Tetragonal Sc2ZnAl2 from first principles

The starting structure is a calculated one from the Alexandria database (agm002954769).

Method
r2SCAN: meta-GGA DFT (our DFT code), gave the structure
HSE06: hybrid DFT (our DFT code), at the r2SCAN geometry
PBEsol: plane-wave DFT (our DFT code), relaxed for itself
PET-OMat-S: machine-learned potential, relaxed for itself

Computing times, on virtual CPUs of a shared AMD EPYC server
Method | k-points | One run
r2SCAN (our DFT code) | 5×5×8 | 43 s on 1 CPU
r2SCAN (VASP) | 5×5×8 | not given
PBEsol (our DFT code) | 5×5×8 | 22 s on 1 CPU
r2SCAN (our DFT code, second run) | 5×5×8 | 29 s on 1 CPU
HSE06 (our DFT code) | 5×5×8 | 68 s on 4 CPUs
HSE12s (our DFT code) | 5×5×8 | 74 s on 4 CPUs
PET-OMat-S | n/a | under 1 s on 1 CPU
One run is the wall time to compute the 10-atom cell from scratch, at fixed geometry with those k-points, plus any analysis of its bands, orbitals and charges, which differs between methods.

HSE06 tends to make a metal's bands too wide and its moments too large, so a GGA is often nearer to measurement. The density of states is a broadened average over interpolated bands, and can be 20% or more from the value at the Fermi level itself.

Structure
The crystal is tetragonal (P4/mbm). Its primitive cell in extended XYZ format, in Å:
10
Lattice="6.5699 0 0 0 6.5699 0 0 0 4.4063" pbc="T T T"
Al 2.375 5.66 2.203
Al 4.195 0.91 2.203
Al 0.91 2.375 2.203
Al 5.66 4.195 2.203
Sc 1.094 4.379 0
Sc 5.476 2.191 0
Sc 2.191 1.094 0
Sc 4.379 5.476 0
Zn 0 0 2.203
Zn 3.285 3.285 2.203

Properties
Property | r2SCAN | HSE06 | PBEsol | PET-OMat-S
Formation energy (eV/atom) | −0.440 | n/a | −0.396 | −0.395
Volume per atom (Å³) | 19.02 | n/a | 18.66 | 19.33
Bulk modulus (GPa) | n/a | n/a | 82 | 77
Density of states at E_F (states/eV per atom) | 0.36 | 0.28 | 0.40 | n/a
Highest phonon at Γ (cm⁻¹) | n/a | n/a | 386 | 374

It has no band gap in r2SCAN, and the states at the Fermi level are mainly Sc d. It has none in HSE06 or HSE12s either. With 7×7×10 k-points in place of 5×5×8, r2SCAN gives a density of states at E_F of 0.42 states/eV per atom.

Stability
At 0 K, PBEsol finds no imaginary vibration at the zone centre.